Orthorhombic TiV2W3N6 from first principles

TiV2W3N6 was built from VWN2 (Imm2; itself made from WN by substitution) by replacing 33.3% of the V by Ti in an ordered pattern.

r2SCAN: meta-GGA DFT (VASP), gave the structure
PBE: plane-wave DFT (Quantum ESPRESSO), relaxed for itself
MACE-MPA-0: machine-learned potential, relaxed for itself

Computing times, on virtual CPUs of a shared server
Method | k-points | One run
r2SCAN (VASP) | 7×7×7 | not given
r2SCAN (GPAW) | 7×7×7 | 11 min on 8 CPUs
PBE (Quantum ESPRESSO) | 7×7×7 | not given
LAK (VASP) | 7×7×7 | not given
MACE-MPA-0 | n/a | under 1 s on 1 CPU
One run is the wall time to compute the 12-atom cell from scratch, at fixed geometry with those k-points, plus any analysis of its bands, orbitals and charges, which differs between methods.

The density of states is a broadened average over interpolated bands, and can be 20% or more from the value at the Fermi level itself.

data_TiV2W3N6
_symmetry_space_group_name_H-M 'Imm2'
_symmetry_Int_Tables_number 44
_cell_length_a 5.514
_cell_length_b 8.498
_cell_length_c 4.896
_cell_angle_alpha 90
_cell_angle_beta 90
_cell_angle_gamma 90
loop_
_atom_site_label
_atom_site_fract_x
_atom_site_fract_y
_atom_site_fract_z
N1 0.248 0.1671 0.1681
N2 0.2494 0 0.6648
Ti1 0 0.5 0.4992
V1 0 0.1651 0.4974
W1 0 0 0.0012
W2 0 0.332 0.0014

At 0 K, MACE-MPA-0 finds no imaginary vibration in a supercell of 24 atoms.

Method | Formation energy (eV/atom) | Volume per atom (Å³) | Bulk modulus (GPa) | Density of states within 0.4 eV of E_F (states/eV per atom)
r2SCAN | −1.000 | 9.56 | n/a | 0.36
PBE | −0.845 | 9.64 | n/a | 0.37
MACE-MPA-0 | −0.724 | 9.48 | 358 | n/a

It has no band gap in r2SCAN, and the states at the Fermi level are mainly V d and W d.